Relaxed structures from a DFT study of Ge on W's site in WS2 (P63/mmc)

They can include metastable forms and reference structures, such as a clean host or a free molecule. Learned potentials proposed many of the starting structures, and made any amorphous part.

A periodic cell (GeS36W17), relaxed in r2SCAN+rVV10:
54
Lattice="9.5115 0 0 4.7557 8.2372 0 0 0 12.4942" pbc="T T T"
S 4.743 0.908 1.533
S 7.971 6.422 1.509
S 11.069 6.403 1.516
S 1.627 0.862 1.594
S 7.873 0.878 1.597
S 3.185 3.676 1.561
S 6.356 3.665 1.566
S 9.493 3.712 1.599
S 4.764 6.445 1.574
W 6.25 1.826 3.119
W 3.226 1.854 3.118
Ge 9.545 1.853 3.126
W 4.771 4.597 3.118
W 11.135 4.627 3.119
W 7.906 4.667 3.118
W 12.599 7.244 3.117
W 6.436 7.252 3.118
W 9.513 7.317 3.118
S 1.63 0.859 4.645
S 7.871 0.877 4.641
S 9.494 3.715 4.642
S 4.743 0.907 4.703
S 3.185 3.675 4.676
S 6.357 3.664 4.671
S 4.764 6.445 4.662
S 7.971 6.422 4.727
S 11.07 6.403 4.719
S 3.168 1.83 7.809
S 6.34 1.829 7.808
S 9.51 1.829 7.808
S 4.755 4.575 7.809
S 7.925 4.574 7.809
S 11.095 4.574 7.808
S 6.339 7.322 7.81
S 9.511 7.323 7.812
S 12.681 7.322 7.808
W 1.588 0.919 9.369
W 4.759 0.921 9.369
W 7.929 0.919 9.369
W 3.173 3.664 9.369
W 6.344 3.664 9.369
W 9.514 3.663 9.368
W 4.759 6.41 9.368
W 7.929 6.41 9.369
W 11.101 6.409 9.369
S 3.168 1.83 10.93
S 6.34 1.829 10.929
S 9.51 1.829 10.929
S 4.755 4.575 10.928
S 7.925 4.574 10.927
S 11.095 4.574 10.928
S 6.339 7.322 10.928
S 9.512 7.322 10.926
S 12.68 7.322 10.929

A periodic cell (GeS36W17, atomic moments summing to 1.7 μB), relaxed in r2SCAN+rVV10:
54
Lattice="9.5115 0 0 4.7557 8.2372 0 0 0 12.4942" pbc="T T T"
S 4.765 0.894 1.506
S 7.954 6.427 1.515
S 11.081 6.432 1.509
S 1.632 0.884 1.597
S 7.891 0.895 1.599
S 3.15 3.652 1.579
S 6.352 3.665 1.573
S 9.507 3.724 1.596
S 4.762 6.413 1.572
W 3.265 1.794 3.119
W 6.252 1.809 3.119
Ge 9.531 1.85 3.123
W 4.75 4.571 3.119
W 7.898 4.667 3.119
W 11.112 4.678 3.119
W 6.4 7.253 3.119
W 9.518 7.329 3.119
W 12.623 7.255 3.119
S 1.634 0.883 4.644
S 7.89 0.894 4.64
S 9.508 3.724 4.644
S 4.766 0.893 4.733
S 3.15 3.652 4.659
S 6.353 3.665 4.665
S 4.762 6.412 4.666
S 7.954 6.426 4.724
S 11.081 6.431 4.729
S 3.169 1.829 7.808
S 6.341 1.829 7.808
S 9.51 1.83 7.807
S 4.754 4.575 7.808
S 7.925 4.574 7.808
S 11.095 4.574 7.808
S 6.339 7.322 7.809
S 9.511 7.322 7.811
S 12.682 7.322 7.808
W 1.588 0.919 9.368
W 4.759 0.92 9.368
W 7.931 0.919 9.368
W 3.173 3.664 9.368
W 6.344 3.664 9.368
W 9.515 3.664 9.368
W 4.759 6.41 9.368
W 7.929 6.41 9.368
W 11.102 6.41 9.368
S 3.168 1.829 10.928
S 6.341 1.829 10.928
S 9.511 1.83 10.929
S 4.754 4.575 10.928
S 7.925 4.574 10.927
S 11.095 4.575 10.928
S 6.339 7.322 10.927
S 9.512 7.321 10.925
S 12.681 7.322 10.928

A periodic cell (GeS36W17, charge +2), relaxed in r2SCAN+rVV10:
54
Lattice="9.5115 0 0 4.7557 8.2372 0 0 0 12.4942" pbc="T T T"
S 4.765 0.899 1.529
S 7.972 6.434 1.496
S 11.086 6.425 1.524
S 1.652 0.861 1.594
S 7.892 0.893 1.602
S 3.17 3.657 1.586
S 6.37 3.663 1.582
S 9.499 3.749 1.593
S 4.773 6.431 1.579
W 3.265 1.812 3.136
W 6.26 1.819 3.126
Ge 9.576 1.869 3.099
W 4.767 4.584 3.13
W 7.894 4.703 3.135
W 11.13 4.671 3.124
W 6.438 7.228 3.125
W 9.514 7.325 3.129
W 12.629 7.253 3.13
S 7.904 0.9 4.638
S 1.647 0.864 4.657
S 4.768 0.901 4.732
S 3.165 3.664 4.675
S 6.37 3.665 4.68
S 9.5 3.738 4.652
S 4.771 6.434 4.678
S 11.084 6.427 4.731
S 7.973 6.433 4.764
S 3.181 1.836 7.812
S 6.351 1.835 7.812
S 9.522 1.837 7.812
S 4.765 4.581 7.812
S 7.938 4.581 7.812
S 11.107 4.581 7.81
S 6.351 7.328 7.814
S 9.523 7.332 7.816
S 12.693 7.329 7.812
W 1.602 0.926 9.366
W 4.77 0.93 9.367
W 7.945 0.928 9.366
W 3.188 3.673 9.366
W 6.357 3.67 9.365
W 9.527 3.672 9.366
W 4.77 6.418 9.366
W 7.944 6.419 9.366
W 11.115 6.415 9.365
S 3.18 1.837 10.922
S 6.352 1.837 10.921
S 9.523 1.836 10.921
S 4.765 4.581 10.92
S 7.936 4.581 10.918
S 11.108 4.582 10.921
S 6.351 7.329 10.92
S 9.526 7.327 10.916
S 12.691 7.327 10.92

A periodic cell (GeS36W17, charge -2), relaxed in r2SCAN+rVV10:
54
Lattice="9.5115 0 0 4.7557 8.2372 0 0 0 12.4942" pbc="T T T"
S 4.763 0.885 1.512
S 11.084 6.411 1.521
S 1.621 0.863 1.605
S 7.894 0.883 1.616
S 3.152 3.638 1.578
S 6.34 3.657 1.577
S 9.499 3.704 1.602
S 4.762 6.385 1.579
S 7.95 6.408 1.551
W 3.243 1.783 3.124
W 6.253 1.803 3.123
Ge 9.538 1.839 3.124
W 4.74 4.55 3.123
W 7.904 4.621 3.122
W 11.102 4.636 3.123
W 12.63 7.241 3.124
W 6.379 7.256 3.124
W 9.517 7.314 3.123
S 1.626 0.86 4.644
S 7.895 0.88 4.632
S 9.499 3.7 4.643
S 4.763 0.884 4.734
S 3.151 3.638 4.669
S 6.341 3.657 4.668
S 4.762 6.384 4.67
S 7.95 6.408 4.696
S 11.084 6.411 4.726
S 3.168 1.814 7.808
S 6.34 1.813 7.808
S 9.509 1.815 7.809
S 4.753 4.56 7.809
S 7.924 4.559 7.81
S 11.093 4.56 7.809
S 6.337 7.305 7.81
S 9.51 7.307 7.81
S 12.679 7.308 7.807
W 1.588 0.904 9.37
W 4.759 0.905 9.371
W 7.929 0.904 9.371
W 3.172 3.649 9.371
W 6.343 3.648 9.371
W 9.514 3.651 9.372
W 4.757 6.396 9.371
W 7.929 6.396 9.371
W 11.1 6.396 9.371
S 3.166 1.814 10.934
S 6.34 1.813 10.934
S 9.509 1.814 10.932
S 4.752 4.56 10.933
S 7.922 4.56 10.932
S 11.093 4.561 10.933
S 6.338 7.307 10.932
S 9.51 7.307 10.931
S 12.679 7.309 10.934

A periodic cell (GeS36W17, charge -1, atomic moments summing to 0.8 μB), relaxed in r2SCAN+rVV10:
54
Lattice="9.5115 0 0 4.7557 8.2372 0 0 0 12.4942" pbc="T T T"
S 4.754 0.918 1.525
S 7.966 6.439 1.532
S 11.08 6.425 1.526
S 1.63 0.881 1.596
S 7.886 0.904 1.607
S 3.174 3.68 1.57
S 6.356 3.683 1.575
S 9.494 3.735 1.6
S 4.767 6.435 1.578
W 3.233 1.843 3.122
W 6.257 1.833 3.121
Ge 9.567 1.881 3.127
W 4.76 4.593 3.122
W 11.124 4.645 3.124
W 7.911 4.669 3.124
W 6.41 7.279 3.122
W 9.517 7.337 3.122
W 12.622 7.268 3.12
S 1.634 0.878 4.649
S 7.887 0.903 4.633
S 4.755 0.917 4.717
S 3.175 3.679 4.676
S 6.354 3.681 4.668
S 9.496 3.737 4.652
S 4.767 6.435 4.665
S 7.965 6.443 4.713
S 11.082 6.428 4.718
S 3.168 1.829 7.806
S 6.34 1.828 7.805
S 9.509 1.829 7.806
S 4.754 4.575 7.806
S 7.925 4.574 7.806
S 11.094 4.574 7.805
S 6.338 7.321 7.807
S 9.51 7.322 7.808
S 12.68 7.322 7.805
W 1.589 0.919 9.366
W 4.76 0.921 9.367
W 7.93 0.919 9.366
W 3.173 3.664 9.366
W 6.345 3.664 9.366
W 9.515 3.665 9.366
W 4.759 6.411 9.366
W 7.929 6.41 9.366
W 11.102 6.41 9.366
S 3.167 1.829 10.927
S 6.34 1.828 10.927
S 9.509 1.829 10.926
S 4.754 4.575 10.926
S 7.924 4.574 10.925
S 11.094 4.574 10.925
S 6.339 7.322 10.926
S 9.511 7.321 10.924
S 12.68 7.322 10.927

A periodic cell (GeS36W17, charge +1, atomic moments summing to 0.8 μB), relaxed in r2SCAN+rVV10:
54
Lattice="9.5115 0 0 4.7557 8.2372 0 0 0 12.4942" pbc="T T T"
S 4.754 0.912 1.523
S 7.967 6.442 1.493
S 11.076 6.429 1.518
S 1.637 0.874 1.591
S 7.885 0.903 1.598
S 3.169 3.674 1.574
S 6.363 3.674 1.573
S 9.49 3.746 1.595
S 4.765 6.445 1.571
W 3.25 1.83 3.124
W 6.253 1.828 3.12
Ge 9.561 1.873 3.126
W 4.767 4.599 3.121
W 7.892 4.707 3.126
W 11.124 4.668 3.119
W 6.431 7.245 3.118
W 9.508 7.335 3.121
W 12.618 7.263 3.119
S 7.886 0.903 4.642
S 1.64 0.871 4.654
S 4.755 0.912 4.72
S 3.168 3.676 4.668
S 6.362 3.673 4.672
S 9.492 3.746 4.652
S 4.764 6.446 4.668
S 11.078 6.431 4.723
S 7.967 6.443 4.75
S 3.169 1.829 7.808
S 6.339 1.829 7.808
S 9.51 1.83 7.807
S 4.753 4.574 7.808
S 7.925 4.574 7.809
S 11.095 4.574 7.807
S 6.339 7.322 7.81
S 9.511 7.324 7.813
S 12.681 7.322 7.808
W 1.588 0.919 9.367
W 4.758 0.922 9.368
W 7.931 0.92 9.367
W 3.173 3.665 9.367
W 6.344 3.664 9.367
W 9.515 3.664 9.367
W 4.758 6.41 9.367
W 7.929 6.41 9.367
W 11.102 6.408 9.366
S 3.167 1.83 10.927
S 6.341 1.83 10.926
S 9.51 1.829 10.927
S 4.753 4.575 10.926
S 7.925 4.574 10.924
S 11.095 4.575 10.926
S 6.338 7.322 10.925
S 9.513 7.321 10.922
S 12.68 7.321 10.925

A periodic cell (GeS76W37, charge +1, atomic moments summing to 0.9 μB), relaxed in r2SCAN+rVV10:
114
Lattice="-11.0967 -8.2372 0 -12.6819 5.4914 0 -6.341 0 -12.4942" pbc="T T T"
S -9.551 -1.848 -10.951
S -11.136 0.908 -10.95
S -15.815 3.651 -10.951
S -15.808 -7.339 -10.896
S -23.763 -4.567 -10.931
S -20.599 -4.567 -10.918
S -14.274 -4.569 -10.917
S -17.44 -4.505 -10.894
S -25.322 -1.838 -10.946
S -22.182 -1.817 -10.933
S -19.022 -1.77 -10.948
S -15.848 -1.775 -10.947
S -12.691 -1.826 -10.933
S -23.783 0.919 -10.934
S -20.611 0.934 -10.935
S -17.44 0.944 -10.931
S -14.267 0.929 -10.934
S -7.979 0.896 -10.896
S -19.026 3.685 -10.919
Ge -17.418 -6.38 -9.367
W -14.175 -6.417 -9.369
W -25.35 -3.658 -9.369
W -12.686 -3.656 -9.371
W -22.182 -3.647 -9.369
W -19.05 -3.554 -9.368
W -15.825 -3.557 -9.369
W -7.999 -0.971 -9.373
W -23.764 -0.907 -9.369
W -20.607 -0.888 -9.37
W -17.433 -0.885 -9.369
W -14.267 -0.893 -9.37
W -11.11 -0.911 -9.371
W -22.205 1.833 -9.371
W -15.843 1.844 -9.37
W -12.686 1.837 -9.37
W -9.603 1.821 -9.37
W -19.027 1.851 -9.37
W -17.369 4.519 -9.37
S -15.807 -7.34 -7.842
S -20.599 -4.569 -7.82
S -14.272 -4.568 -7.821
S -11.1 -4.571 -7.807
S -17.439 -4.506 -7.842
S -25.322 -1.838 -7.793
S -22.182 -1.817 -7.806
S -19.022 -1.769 -7.79
S -15.846 -1.774 -7.791
S -12.69 -1.826 -7.808
S -9.551 -1.848 -7.791
S -20.611 0.935 -7.806
S -17.44 0.944 -7.808
S -14.267 0.929 -7.806
S -11.136 0.907 -7.79
S -7.979 0.895 -7.845
S -19.028 3.685 -7.823
S -15.815 3.651 -7.788
S -12.666 3.67 -7.808
S -17.437 -6.406 -4.685
S -14.265 -6.406 -4.684
S -11.096 -6.406 -4.682
S -22.191 -3.661 -4.683
S -19.021 -3.66 -4.684
S -15.851 -3.66 -4.684
S -12.681 -3.661 -4.682
S -9.511 -3.661 -4.682
S -20.607 -0.914 -4.682
S -17.436 -0.915 -4.683
S -14.266 -0.915 -4.682
S -11.096 -0.914 -4.681
S -7.926 -0.914 -4.685
S -4.755 -0.915 -4.685
S -19.022 1.832 -4.683
S -15.852 1.831 -4.683
S -12.681 1.832 -4.682
S -9.51 1.831 -4.684
S -14.266 4.577 -4.683
W -12.681 -7.321 -3.123
W -20.607 -4.575 -3.124
W -17.436 -4.576 -3.124
W -14.266 -4.576 -3.123
W -11.096 -4.576 -3.122
W -7.925 -4.576 -3.123
W -22.192 -1.83 -3.123
W -19.022 -1.83 -3.123
W -15.852 -1.83 -3.123
W -12.682 -1.83 -3.122
W -9.51 -1.83 -3.123
W -6.34 -1.83 -3.124
W -17.437 0.916 -3.124
W -14.267 0.916 -3.123
W -11.096 0.917 -3.122
W -7.925 0.916 -3.124
W -4.755 0.916 -3.125
W -15.852 3.662 -3.124
W -12.681 3.662 -3.124
S -14.267 -6.407 -1.563
S -11.096 -6.407 -1.562
S -22.192 -3.66 -1.563
S -19.022 -3.661 -1.564
S -15.851 -3.661 -1.563
S -12.681 -3.66 -1.562
S -9.511 -3.661 -1.562
S -6.341 -3.66 -1.564
S -20.607 -0.916 -1.562
S -17.437 -0.914 -1.564
S -14.268 -0.915 -1.563
S -11.096 -0.914 -1.563
S -7.925 -0.915 -1.564
S -4.755 -0.914 -1.565
S -15.852 1.832 -1.564
S -12.682 1.833 -1.563
S -9.51 1.831 -1.564
S -6.34 1.831 -1.564
S -14.267 4.577 -1.563

A periodic cell (GeS76W37, atomic moments summing to 1.7 μB), relaxed in r2SCAN+rVV10:
114
Lattice="-11.0967 -8.2372 0 -12.6819 5.4914 0 -6.341 0 -12.4942" pbc="T T T"
S -25.329 -1.858 -10.954
S -19.023 -1.779 -10.951
S -15.845 -1.769 -10.952
S -11.134 0.889 -10.951
S -15.821 3.642 -10.956
S -15.83 -7.345 -10.886
S -23.763 -4.581 -10.931
S -20.59 -4.589 -10.918
S -14.279 -4.584 -10.917
S -17.422 -4.496 -10.895
S -9.559 -1.876 -10.946
S -22.184 -1.837 -10.935
S -12.696 -1.839 -10.934
S -23.796 0.895 -10.934
S -20.621 0.916 -10.934
S -17.44 0.935 -10.932
S -14.265 0.925 -10.937
S -7.976 0.857 -10.894
S -19.028 3.658 -10.92
Ge -17.445 -6.395 -9.371
W -14.176 -6.432 -9.372
W -25.354 -3.673 -9.371
W -22.18 -3.663 -9.371
W -12.694 -3.67 -9.372
W -19.04 -3.563 -9.371
W -15.83 -3.554 -9.372
W -7.996 -0.994 -9.371
W -23.772 -0.935 -9.372
W -20.608 -0.905 -9.372
W -17.433 -0.889 -9.372
W -14.268 -0.895 -9.372
W -11.115 -0.933 -9.372
W -22.221 1.808 -9.372
W -19.034 1.834 -9.372
W -15.838 1.84 -9.372
W -12.683 1.822 -9.371
W -9.597 1.796 -9.371
W -17.384 4.498 -9.371
S -15.829 -7.345 -7.857
S -20.589 -4.589 -7.825
S -14.279 -4.584 -7.827
S -11.114 -4.596 -7.809
S -17.421 -4.497 -7.849
S -25.329 -1.857 -7.789
S -9.559 -1.876 -7.797
S -22.184 -1.836 -7.808
S -19.022 -1.779 -7.792
S -15.844 -1.769 -7.791
S -12.696 -1.839 -7.809
S -20.62 0.916 -7.809
S -17.439 0.935 -7.811
S -14.265 0.925 -7.806
S -11.134 0.889 -7.792
S -7.975 0.858 -7.849
S -15.821 3.643 -7.787
S -19.028 3.658 -7.823
S -12.666 3.656 -7.812
S -17.436 -6.406 -4.688
S -14.265 -6.407 -4.686
S -11.096 -6.406 -4.683
S -22.192 -3.66 -4.684
S -19.022 -3.66 -4.687
S -15.851 -3.66 -4.687
S -12.68 -3.661 -4.684
S -9.511 -3.661 -4.683
S -20.608 -0.914 -4.683
S -17.437 -0.914 -4.684
S -14.266 -0.914 -4.684
S -11.096 -0.915 -4.684
S -7.926 -0.915 -4.687
S -4.755 -0.915 -4.687
S -19.023 1.831 -4.685
S -15.852 1.831 -4.684
S -12.681 1.832 -4.683
S -9.511 1.831 -4.687
S -14.266 4.577 -4.683
W -12.681 -7.321 -3.123
W -20.607 -4.575 -3.125
W -17.436 -4.576 -3.126
W -14.266 -4.576 -3.124
W -11.096 -4.576 -3.122
W -7.926 -4.576 -3.123
W -22.193 -1.83 -3.122
W -19.023 -1.83 -3.124
W -15.852 -1.83 -3.124
W -12.681 -1.83 -3.123
W -9.51 -1.83 -3.124
W -6.34 -1.829 -3.125
W -17.437 0.916 -3.124
W -14.267 0.916 -3.123
W -11.096 0.916 -3.124
W -7.925 0.916 -3.127
W -4.755 0.916 -3.126
W -15.852 3.662 -3.124
W -12.681 3.662 -3.122
S -14.267 -6.407 -1.563
S -11.096 -6.406 -1.561
S -22.192 -3.66 -1.561
S -19.021 -3.661 -1.565
S -15.851 -3.661 -1.564
S -12.681 -3.66 -1.561
S -9.511 -3.66 -1.561
S -6.34 -3.66 -1.563
S -20.607 -0.915 -1.561
S -17.437 -0.915 -1.563
S -14.267 -0.915 -1.563
S -11.096 -0.914 -1.563
S -7.924 -0.914 -1.565
S -4.755 -0.914 -1.565
S -15.852 1.831 -1.563
S -12.681 1.831 -1.562
S -9.51 1.831 -1.565
S -6.34 1.831 -1.566
S -14.267 4.577 -1.561

A periodic cell (GeS76W37, charge -2), relaxed in r2SCAN+rVV10:
114
Lattice="-11.0967 -8.2372 0 -12.6819 5.4914 0 -6.341 0 -12.4942" pbc="T T T"
S -15.807 -7.353 -10.881
S -23.766 -4.587 -10.93
S -20.606 -4.578 -10.92
S -14.275 -4.582 -10.922
S -17.443 -4.518 -10.883
S -25.323 -1.854 -10.948
S -9.558 -1.859 -10.947
S -22.179 -1.83 -10.932
S -19.029 -1.78 -10.948
S -15.856 -1.786 -10.949
S -12.703 -1.841 -10.929
S -23.791 0.899 -10.932
S -20.621 0.93 -10.932
S -17.44 0.934 -10.93
S -14.27 0.914 -10.939
S -11.139 0.891 -10.948
S -7.975 0.888 -10.877
S -15.816 3.637 -10.95
S -19.028 3.666 -10.92
Ge -17.426 -6.395 -9.372
W -14.18 -6.42 -9.371
W -25.347 -3.674 -9.371
W -22.183 -3.664 -9.371
W -12.694 -3.675 -9.371
W -19.059 -3.577 -9.371
W -15.821 -3.58 -9.371
W -7.987 -0.987 -9.371
W -23.765 -0.936 -9.371
W -20.602 -0.892 -9.371
W -17.442 -0.891 -9.371
W -14.283 -0.901 -9.371
W -11.121 -0.928 -9.371
W -22.222 1.825 -9.371
W -19.032 1.843 -9.371
W -15.834 1.833 -9.371
W -12.693 1.811 -9.371
W -9.603 1.819 -9.371
W -17.386 4.506 -9.371
S -15.807 -7.353 -7.861
S -17.443 -4.52 -7.861
S -7.975 0.888 -7.866
S -20.606 -4.578 -7.822
S -14.275 -4.582 -7.82
S -11.109 -4.593 -7.81
S -25.322 -1.854 -7.795
S -9.557 -1.859 -7.794
S -22.179 -1.83 -7.81
S -19.029 -1.78 -7.794
S -15.857 -1.787 -7.793
S -12.702 -1.841 -7.813
S -20.621 0.93 -7.81
S -17.44 0.934 -7.812
S -14.27 0.914 -7.802
S -11.139 0.891 -7.793
S -15.816 3.637 -7.792
S -19.028 3.666 -7.822
S -12.669 3.65 -7.813
S -17.436 -6.406 -4.69
S -14.265 -6.406 -4.687
S -11.096 -6.406 -4.682
S -22.194 -3.659 -4.684
S -19.022 -3.66 -4.689
S -15.851 -3.661 -4.688
S -12.68 -3.661 -4.684
S -9.511 -3.662 -4.683
S -20.609 -0.914 -4.683
S -17.438 -0.915 -4.686
S -14.265 -0.915 -4.685
S -11.096 -0.915 -4.685
S -7.926 -0.915 -4.689
S -4.754 -0.914 -4.688
S -19.023 1.83 -4.685
S -15.852 1.831 -4.685
S -12.682 1.833 -4.684
S -9.511 1.831 -4.689
S -14.266 4.578 -4.684
W -12.681 -7.321 -3.121
W -20.607 -4.575 -3.125
W -17.437 -4.575 -3.127
W -14.266 -4.576 -3.123
W -11.096 -4.576 -3.12
W -7.926 -4.576 -3.121
W -22.193 -1.83 -3.12
W -19.022 -1.83 -3.124
W -15.852 -1.83 -3.125
W -12.681 -1.83 -3.122
W -9.51 -1.83 -3.124
W -6.34 -1.829 -3.126
W -17.437 0.916 -3.124
W -14.266 0.916 -3.123
W -11.095 0.916 -3.125
W -7.925 0.916 -3.128
W -4.754 0.916 -3.126
W -15.852 3.662 -3.123
W -12.681 3.663 -3.121
S -14.267 -6.406 -1.56
S -11.096 -6.406 -1.557
S -22.191 -3.661 -1.559
S -19.021 -3.661 -1.563
S -15.853 -3.661 -1.563
S -12.682 -3.661 -1.559
S -9.511 -3.66 -1.558
S -6.34 -3.659 -1.562
S -20.607 -0.916 -1.558
S -17.437 -0.915 -1.563
S -14.267 -0.915 -1.562
S -11.095 -0.914 -1.562
S -7.924 -0.913 -1.565
S -4.756 -0.914 -1.563
S -15.852 1.831 -1.562
S -12.681 1.831 -1.561
S -9.51 1.831 -1.565
S -6.341 1.832 -1.565
S -14.267 4.577 -1.559

A periodic cell (GeS76W37, charge -1, atomic moments summing to 0.8 μB), relaxed in r2SCAN+rVV10:
114
Lattice="-11.0967 -8.2372 0 -12.6819 5.4914 0 -6.341 0 -12.4942" pbc="T T T"
S -19.026 -1.743 -10.951
S -11.144 0.907 -10.953
S -15.837 -7.326 -10.877
S -23.761 -4.559 -10.929
S -20.581 -4.571 -10.907
S -14.266 -4.557 -10.926
S -17.438 -4.47 -10.89
S -25.336 -1.828 -10.942
S -22.182 -1.815 -10.933
S -15.849 -1.762 -10.947
S -12.7 -1.82 -10.929
S -9.56 -1.845 -10.948
S -23.79 0.916 -10.933
S -20.622 0.948 -10.929
S -14.266 0.941 -10.937
S -7.984 0.888 -10.881
S -17.435 0.959 -10.93
S -19.029 3.681 -10.92
S -15.817 3.663 -10.948
Ge -17.414 -6.351 -9.366
W -14.197 -6.385 -9.369
W -25.349 -3.651 -9.369
W -12.69 -3.654 -9.37
W -22.177 -3.643 -9.37
W -15.802 -3.559 -9.369
W -19.032 -3.521 -9.369
W -7.987 -0.981 -9.37
W -23.768 -0.915 -9.37
W -20.61 -0.876 -9.37
W -17.437 -0.864 -9.37
W -14.278 -0.876 -9.369
W -11.12 -0.909 -9.369
W -22.225 1.842 -9.37
W -12.689 1.841 -9.369
W -9.611 1.801 -9.37
W -19.028 1.862 -9.37
W -15.833 1.859 -9.369
W -17.392 4.529 -9.369
S -15.836 -7.327 -7.86
S -7.983 0.888 -7.857
S -20.581 -4.571 -7.832
S -14.266 -4.557 -7.812
S -11.108 -4.576 -7.807
S -17.438 -4.468 -7.847
S -25.335 -1.828 -7.797
S -22.181 -1.815 -7.806
S -15.849 -1.762 -7.792
S -12.7 -1.82 -7.81
S -9.56 -1.845 -7.791
S -19.026 -1.743 -7.788
S -20.622 0.948 -7.81
S -14.267 0.941 -7.802
S -11.144 0.907 -7.786
S -17.435 0.958 -7.809
S -19.029 3.681 -7.819
S -15.817 3.663 -7.791
S -12.664 3.678 -7.809
S -17.436 -6.406 -4.688
S -14.265 -6.407 -4.685
S -11.096 -6.406 -4.681
S -22.192 -3.66 -4.682
S -19.022 -3.659 -4.686
S -15.851 -3.661 -4.685
S -12.68 -3.661 -4.682
S -9.511 -3.662 -4.682
S -20.609 -0.915 -4.681
S -17.437 -0.915 -4.683
S -14.266 -0.915 -4.682
S -11.096 -0.915 -4.683
S -7.926 -0.915 -4.687
S -4.754 -0.914 -4.687
S -19.023 1.83 -4.684
S -15.852 1.831 -4.683
S -12.681 1.833 -4.682
S -9.511 1.831 -4.687
S -14.265 4.577 -4.682
W -12.681 -7.321 -3.12
W -20.607 -4.575 -3.123
W -17.437 -4.575 -3.125
W -14.266 -4.576 -3.122
W -11.096 -4.576 -3.119
W -7.926 -4.576 -3.12
W -22.193 -1.83 -3.119
W -19.023 -1.83 -3.121
W -15.852 -1.831 -3.122
W -12.681 -1.831 -3.121
W -9.51 -1.83 -3.122
W -6.34 -1.83 -3.125
W -17.437 0.916 -3.122
W -14.266 0.916 -3.121
W -11.095 0.916 -3.122
W -7.925 0.916 -3.126
W -4.755 0.916 -3.125
W -15.851 3.662 -3.122
W -12.681 3.662 -3.12
S -14.267 -6.407 -1.559
S -11.097 -6.407 -1.557
S -22.191 -3.661 -1.558
S -19.021 -3.661 -1.562
S -15.851 -3.662 -1.561
S -12.681 -3.661 -1.558
S -9.511 -3.66 -1.558
S -6.34 -3.659 -1.561
S -20.607 -0.916 -1.557
S -17.437 -0.915 -1.561
S -14.267 -0.915 -1.561
S -11.095 -0.914 -1.561
S -7.924 -0.914 -1.563
S -4.756 -0.914 -1.563
S -15.852 1.831 -1.561
S -12.681 1.831 -1.56
S -9.509 1.831 -1.563
S -6.34 1.831 -1.564
S -14.267 4.577 -1.558

A periodic cell (GeS76W37, charge +1, atomic moments summing to 0.8 μB), relaxed in r2SCAN+rVV10:
114
Lattice="-11.0967 -8.2372 0 -12.6819 5.4914 0 -6.341 0 -12.4942" pbc="T T T"
S -15.85 -1.774 -10.951
S -9.555 -1.846 -10.953
S -11.137 0.908 -10.951
S -15.811 3.648 -10.953
S -15.801 -7.34 -10.893
S -23.763 -4.568 -10.932
S -20.598 -4.566 -10.919
S -14.274 -4.569 -10.918
S -17.438 -4.508 -10.893
S -25.317 -1.839 -10.947
S -22.181 -1.817 -10.934
S -19.025 -1.769 -10.949
S -12.693 -1.827 -10.932
S -23.784 0.918 -10.936
S -20.614 0.938 -10.934
S -17.44 0.942 -10.931
S -14.267 0.928 -10.934
S -7.978 0.898 -10.893
S -19.026 3.687 -10.916
Ge -17.42 -6.384 -9.369
W -14.169 -6.418 -9.37
W -25.348 -3.659 -9.37
W -12.684 -3.657 -9.37
W -22.181 -3.648 -9.37
W -19.05 -3.553 -9.369
W -15.824 -3.555 -9.369
W -8.003 -0.974 -9.371
W -23.761 -0.908 -9.37
W -20.608 -0.885 -9.37
W -17.435 -0.887 -9.37
W -14.272 -0.895 -9.37
W -11.113 -0.909 -9.37
W -22.209 1.836 -9.37
W -15.844 1.842 -9.37
W -12.687 1.837 -9.37
W -9.607 1.823 -9.37
W -19.028 1.853 -9.37
W -17.363 4.518 -9.37
S -15.801 -7.34 -7.846
S -20.598 -4.567 -7.82
S -14.273 -4.569 -7.821
S -11.101 -4.573 -7.804
S -17.438 -4.508 -7.845
S -25.317 -1.839 -7.792
S -22.181 -1.816 -7.805
S -19.025 -1.768 -7.79
S -15.849 -1.774 -7.788
S -12.692 -1.827 -7.808
S -9.555 -1.846 -7.789
S -20.614 0.939 -7.807
S -17.441 0.942 -7.808
S -14.267 0.927 -7.805
S -11.136 0.908 -7.789
S -7.977 0.898 -7.848
S -15.811 3.648 -7.787
S -19.026 3.688 -7.825
S -12.666 3.669 -7.807
S -17.437 -6.406 -4.685
S -14.265 -6.406 -4.684
S -11.096 -6.406 -4.682
S -22.191 -3.66 -4.683
S -19.021 -3.66 -4.685
S -15.851 -3.66 -4.684
S -12.681 -3.661 -4.683
S -9.511 -3.661 -4.682
S -20.608 -0.914 -4.682
S -17.437 -0.915 -4.682
S -14.266 -0.915 -4.682
S -11.096 -0.914 -4.682
S -7.926 -0.915 -4.685
S -4.755 -0.915 -4.685
S -19.023 1.832 -4.683
S -15.852 1.831 -4.683
S -12.681 1.832 -4.682
S -9.511 1.831 -4.685
S -14.266 4.578 -4.682
W -12.681 -7.321 -3.122
W -20.607 -4.576 -3.124
W -17.436 -4.576 -3.124
W -14.266 -4.576 -3.123
W -11.096 -4.576 -3.122
W -7.926 -4.576 -3.122
W -22.192 -1.83 -3.122
W -19.022 -1.83 -3.123
W -15.851 -1.83 -3.123
W -12.681 -1.83 -3.123
W -9.511 -1.83 -3.123
W -6.341 -1.83 -3.124
W -17.437 0.916 -3.123
W -14.266 0.916 -3.123
W -11.095 0.916 -3.122
W -7.925 0.916 -3.124
W -4.754 0.916 -3.125
W -15.851 3.662 -3.123
W -12.68 3.662 -3.123
S -14.267 -6.406 -1.562
S -11.096 -6.406 -1.561
S -22.191 -3.66 -1.562
S -19.022 -3.66 -1.564
S -15.851 -3.661 -1.563
S -12.681 -3.66 -1.561
S -9.511 -3.66 -1.561
S -6.341 -3.66 -1.563
S -20.607 -0.915 -1.561
S -17.437 -0.914 -1.563
S -14.267 -0.915 -1.563
S -11.096 -0.915 -1.563
S -7.925 -0.914 -1.564
S -4.755 -0.914 -1.565
S -15.852 1.831 -1.563
S -12.681 1.832 -1.562
S -9.51 1.831 -1.564
S -6.34 1.831 -1.565
S -14.266 4.577 -1.562
